Monoclinic W3MoS4O4 from first principles

W3MoS4O4 was derived from W3MoS8 (Pmm2; itself made from WS2 by substitution) by replacing 50% of the S by O in an ordered pattern.

The geometry is from r2SCAN+D3(BJ) (our DFT code, 500 eV cutoff) under symmetry constraints. Values from the hybrid HSE06+D3(BJ) (our DFT code) and rVV10 (our DFT code) follow a separate relaxation.

Computing times, on virtual CPUs of a shared AMD EPYC server
Method | k-points | One run
r2SCAN+D3(BJ) (our DFT code) | 8×2×5 | 73 s on 1 CPU
r2SCAN+D3(BJ) (VASP) | 8×2×5 | not given
rVV10 (our DFT code) | 8×2×5 | 43 s on 1 CPU
r2SCAN (VASP) | 8×2×5 | not given
HLE17 (VASP) | 8×2×5 | not given
MN15 (VASP) | 5×1×3 | not given
HSE06+D3(BJ) (our DFT code) | 6×2×4 | 84 s on 2 CPUs
One run is the wall time to compute the 12-atom cell from scratch, at fixed geometry with those k-points, plus any analysis of its bands, orbitals and charges, which differs between methods. Semilocal runs correct the energies, forces and stresses of HSE06+D3(BJ) (our DFT code) for a coarse k-mesh, and a single run's time leaves them out.

Spin-orbit coupling is left out of the properties listed below, though the crystal holds W. The formation energy's elemental references include the S8 molecule. HSE06+D3(BJ) (our DFT code): In tests on layered crystals, this functional made a layer's own lattice about 1% too small, and put the layers about 3% too close. The HSE06+D3(BJ) k-mesh is coarse, which can put its gap about 0.05 eV off.

Monoclinic, Pm (No. 6), with a = 5.095 Å, b = 2.985 Å, c = 11.555 Å, β = 90.0°
O 1a (0.253, 0, 0.5966), 1b (0.244, 1/2, 0.0977), 1b (0.760, 1/2, 0.4025), 1a (0.743, 0, 0.9026)
S 1a (0.246, 0, 0.3544), 1b (0.253, 1/2, 0.8544), 1b (0.747, 1/2, 0.6456), 1a (0.754, 0, 0.1460)
Mo 1a (0.587, 0, 0.5005)
W 1a (0.415, 0, 0.9995), 1b (0.084, 1/2, 0.4992), 1b (0.915, 1/2, 0.0009)

At 0 K, r2SCAN+D3(BJ) finds no imaginary vibration at the zone centre. Its r2SCAN+D3(BJ) energy of mixing from W3MoS8 and W3MoO8 in the Pmm2 structure is +50 meV/atom.

Method | Band gap (eV) | Formation energy (eV/atom) | Volume per atom (Å³) | Bulk modulus (GPa)
r2SCAN+D3(BJ) | 0.81 | −1.486 | 14.64 | n/a
HSE06+D3(BJ) | 1.25 | −1.372 | 13.87 | 99
rVV10 | 0.67 | −1.435 | 15.09 | 77

In r2SCAN+D3(BJ) the gap is indirect; the valence edge is mainly W d and O p; the conduction edge is mainly Mo d and W d. MN15 typically makes a semiconductor's gap 1.1 eV too wide. The hybrid MN15 in the program VASP disagrees on the band gap, giving 2.63 eV.